Computed properties of HfTi3VN5 (Cm)

The starting structure is that of TiN (Fm-3m), with 1/5 of the Ti replaced by V and 1/5 of the Ti replaced by Hf in one ordered arrangement.

We optimised the atoms and lattice with plane-wave r2SCAN in VASP, keeping the symmetry. For comparison we relaxed it with PBE (VASP) and the machine-learned potential MACE-MPA-0.

Computing times, on virtual CPUs of a shared server
Method | k-points | One run
r2SCAN (VASP) | 11×11×11 | not given
r2SCAN (GPAW) | 11×11×11 | 54 min on 8 CPUs
PBE (VASP) | 11×11×11 | not given
LAK (VASP) | 11×11×11 | not given
MACE-MPA-0 | n/a | under 1 s on 1 CPU
One run is the wall time to compute the 10-atom cell from scratch, at fixed geometry with those k-points, plus any analysis of its bands, orbitals and charges, which differs between methods.

The density of states is a broadened average over interpolated bands, and can be 20% or more from the value at the Fermi level itself.

Formation energy (eV/atom): r2SCAN gives −1.821, PBE gives −1.586, MACE-MPA-0 gives −1.638
Volume per atom (Å³): r2SCAN gives 9.84, PBE gives 9.93, MACE-MPA-0 gives 9.87
Bulk modulus (GPa): MACE-MPA-0 gives 244
Density of states at E_F (states/eV per atom): r2SCAN gives 0.38, PBE gives 0.43

It has no band gap in r2SCAN, and the states at the Fermi level are mainly Ti d and V d. The tight-binding model GFN1-xTB disagrees on the volume per atom, giving 8.83 Å³.

At 0 K, MACE-MPA-0 finds no imaginary vibration in a supercell of 40 atoms.

The crystal is monoclinic (Cm). Its primitive cell in extended XYZ format, in Å:
10
Lattice="-3.0369 0 0 1.5184 -2.4632 4.359 1.5184 4.9718 4.3571" pbc="T T T"
N 0 3.766 5.198
N 0 1.245 7.012
N -1.518 1.222 4.347
N 0 1.219 1.725
N 0 -1.193 3.499
Ti 0 0.032 0.056
Ti 0 -0.046 5.299
Ti -1.518 0.109 2.666
V 0 2.445 3.358
Hf 1.518 2.489 6.062